Relaxed structures: TaCoTe2

In TaCoTe2, one Te atom in 16 (5-fold site) was replaced by P or Se. All runs used one cell of 32 atoms, in which the atoms and the lattice relaxed.

P substituting for Te (5-fold site) in TaCoTe2 (P21/c), 1 in 16, relaxed in r2SCAN+D3(BJ):
32
Lattice="4.7329 -0.0916 6.9352 -3.5254 6.2106 6.815 -3.4062 -6.2369 6.8994" pbc="T T T"
Ta -0.919 -0.087 2.104
Co -1.056 2.295 3.821
Te -0.287 -1.575 4.421
Ta -2.728 3.265 5.479
Ta -2.618 -3.017 5.569
Te -0.557 1.643 6.238
Co -2.705 -5.277 7.34
Co -2.753 0.973 7.273
Te 1.87 -1.684 7.573
Te -1.991 -1.49 7.842
Te -2.073 4.738 7.796
Ta -4.363 -0.155 8.994
Te 1.575 1.43 9.393
Te -2.23 -4.617 9.748
Te -2.269 1.516 9.722
Co 2.365 -2.303 9.978
Co -4.486 2.186 10.723
P -4.348 -1.747 10.886
Te 0.138 -1.696 10.999
Te -0.041 4.56 10.975
Ta 2.251 0.003 11.732
Te -0.121 1.4 12.816
Te -0.049 -4.816 12.891
Te -3.997 1.46 13.1
Co 0.637 -1.019 13.407
Co 0.542 5.191 13.372
Te -1.62 -1.657 14.318
Ta 0.509 2.885 15.139
Ta 0.542 -3.252 15.193
Te -1.825 1.442 16.277
Co -1.377 -2.418 16.706
Ta -1.198 -0.065 18.57

P substituting for Te (5-fold site) in TaCoTe2 (P21/c), 1 in 16, relaxed in rVV10:
32
Lattice="4.806 -0.0693 7.0965 -3.5518 6.2968 6.9756 -3.4352 -6.2827 7.023" pbc="T T T"
Ta -0.93 -0.097 2.178
Co -1.047 2.318 3.908
Te -0.277 -1.581 4.561
Ta -2.719 3.331 5.63
Ta -2.634 -3.015 5.699
Te -0.53 1.666 6.385
Co -2.78 0.995 7.433
Co -2.741 -5.308 7.462
Te 1.892 -1.664 7.739
Te -2.083 4.795 8.02
Te -2.025 -1.509 8.067
Ta -4.406 -0.161 9.209
Te 1.594 1.495 9.558
Te -2.232 -4.646 9.93
Te -2.276 1.557 9.93
Co 2.429 -2.281 10.202
Co -4.541 2.207 10.94
P -4.331 -1.695 11.238
Te 0.159 -1.661 11.232
Te 0.006 4.64 11.213
Ta 2.308 0.08 11.956
Te -0.052 -4.83 13.085
Te -0.102 1.466 13.07
Te -4.014 1.529 13.383
Co 0.685 -0.997 13.696
Co 0.588 5.283 13.678
Te -1.622 -1.627 14.621
Ta 0.541 -3.31 15.448
Ta 0.529 2.941 15.451
Te -1.835 1.509 16.574
Co -1.261 -2.343 17.076
Ta -1.191 0.028 18.948

P substituting for Te (5-fold site) in TaCoTe2 (P21/c), 1 in 16, relaxed in HSE06+D3(BJ):
32
Lattice="4.4273 -0.0952 6.7118 -3.4867 6.0818 6.7196 -3.3768 -6.1222 6.812" pbc="T T T"
Ta -0.92 -0.091 2.045
Co -1.039 2.242 3.783
Te -0.286 -1.564 4.338
Ta -2.707 3.195 5.404
Ta -2.592 -2.982 5.475
Te -0.531 1.591 6.156
Co -2.708 1.001 7.183
Co -2.656 -5.152 7.252
Te 1.574 -1.682 7.313
Te -1.945 -1.427 7.705
Te -2.026 4.676 7.675
Ta -4.313 -0.132 8.863
Te 1.305 1.406 9.158
Te -2.205 -4.558 9.635
Te -2.217 1.472 9.603
Co 2.046 -2.249 9.689
Co -4.405 2.144 10.594
P -4.31 -1.746 10.688
Te -0.162 -1.683 10.727
Te -0.314 4.465 10.703
Ta 1.957 -0.029 11.471
Te -0.392 1.337 12.53
Te -0.317 -4.761 12.625
Te -3.929 1.411 12.932
Co 0.35 -1.016 13.091
Co 0.265 5.048 13.068
Te -1.872 -1.664 13.977
Ta 0.249 2.816 14.826
Ta 0.305 -3.166 14.89
Te -2.081 1.412 15.953
Co -1.673 -2.394 16.345
Ta -1.431 -0.087 18.197

Se substituting for Te (5-fold site) in TaCoTe2 (P21/c), 1 in 16, relaxed in r2SCAN+D3(BJ):
32
Lattice="4.7386 -0.0087 7.0286 -3.4323 6.2631 6.9169 -3.3998 -6.2378 6.911" pbc="T T T"
Ta -0.929 -0.132 2.145
Co -1.079 2.194 3.889
Te -0.319 -1.603 4.488
Ta -2.619 -2.977 5.615
Ta -2.631 3.282 5.611
Te -0.528 1.6 6.31
Co -2.746 -5.29 7.344
Co -2.754 0.973 7.354
Te 1.88 -1.58 7.626
Te -2.031 -1.491 7.966
Te -2.033 4.758 7.953
Ta -4.335 -0.145 9.086
Te 1.639 1.596 9.444
Te -2.25 -4.637 9.779
Te -2.245 1.556 9.798
Co 2.392 -2.191 10.056
Co -4.47 2.192 10.811
Te 0.165 -1.57 11.093
Te 0.152 4.678 11.088
Se -3.983 -1.56 11.336
Ta 2.266 0.148 11.789
Te -0.041 -4.743 12.903
Te -0.047 1.517 12.915
Te -3.948 1.575 13.235
Co 0.695 -0.937 13.516
Co 0.673 5.303 13.518
Te -1.544 -1.552 14.517
Ta 0.548 -3.262 15.231
Ta 0.555 2.982 15.262
Te -1.758 1.609 16.369
Co -1.023 -2.179 16.946
Ta -1.15 0.15 18.711

Se substituting for Te (5-fold site) in TaCoTe2 (P21/c), 1 in 16, relaxed in rVV10:
32
Lattice="4.7998 -0.0096 7.1267 -3.4909 6.3399 7.0223 -3.4554 -6.3126 7.016" pbc="T T T"
Ta -0.943 -0.133 2.176
Co -1.086 2.214 3.936
Te -0.309 -1.61 4.565
Ta -2.66 -3.014 5.699
Ta -2.673 3.32 5.696
Te -0.52 1.63 6.405
Co -2.78 -5.353 7.443
Co -2.787 0.985 7.453
Te 1.877 -1.606 7.732
Te -2.05 -1.519 8.095
Te -2.052 4.806 8.081
Ta -4.404 -0.142 9.223
Te 1.632 1.602 9.57
Te -2.27 -4.697 9.928
Te -2.268 1.572 9.947
Co 2.402 -2.218 10.214
Co -4.535 2.223 10.962
Te 0.123 4.739 11.247
Te 0.131 -1.586 11.255
Se -4.029 -1.56 11.519
Ta 2.282 0.147 11.961
Te -0.075 -4.79 13.081
Te -0.081 1.546 13.095
Te -3.998 1.6 13.435
Co 0.677 -0.947 13.726
Co 0.654 5.369 13.728
Te -1.603 -1.577 14.73
Ta 0.538 -3.302 15.454
Ta 0.541 3.021 15.485
Te -1.822 1.618 16.601
Co -1.064 -2.207 17.209
Ta -1.19 0.153 18.988

Se substituting for Te (5-fold site) in TaCoTe2 (P21/c), 1 in 16, relaxed in HSE06+D3(BJ):
32
Lattice="4.4685 -0.0155 6.9 -3.3979 6.0964 6.8928 -3.3598 -6.0768 6.8945" pbc="T T T"
Ta -0.907 -0.152 2.183
Co -1.061 2.105 3.886
Te -0.306 -1.587 4.494
Ta -2.579 -2.869 5.631
Ta -2.589 3.224 5.626
Te -0.508 1.548 6.287
Co -2.723 -5.095 7.343
Co -2.73 1.003 7.351
Te 1.628 -1.542 7.494
Te -2.004 4.658 7.945
Te -1.99 -1.429 7.953
Ta -4.274 -0.182 9.095
Te 1.391 1.581 9.292
Te -2.202 -4.521 9.756
Te -2.208 1.511 9.775
Co 2.148 -2.081 9.909
Co -4.43 2.073 10.787
Te -0.092 4.541 10.942
Te -0.081 -1.536 10.954
Se -3.905 -1.568 11.332
Ta 2.005 0.168 11.607
Te -0.263 -4.658 12.742
Te -0.275 1.439 12.758
Te -3.896 1.523 13.194
Co 0.475 -0.982 13.356
Co 0.453 5.094 13.352
Te -1.763 -1.53 14.349
Ta 0.314 -3.214 15.049
Ta 0.314 2.865 15.075
Te -1.971 1.58 16.197
Co -1.231 -2.057 16.775
Ta -1.366 0.154 18.507
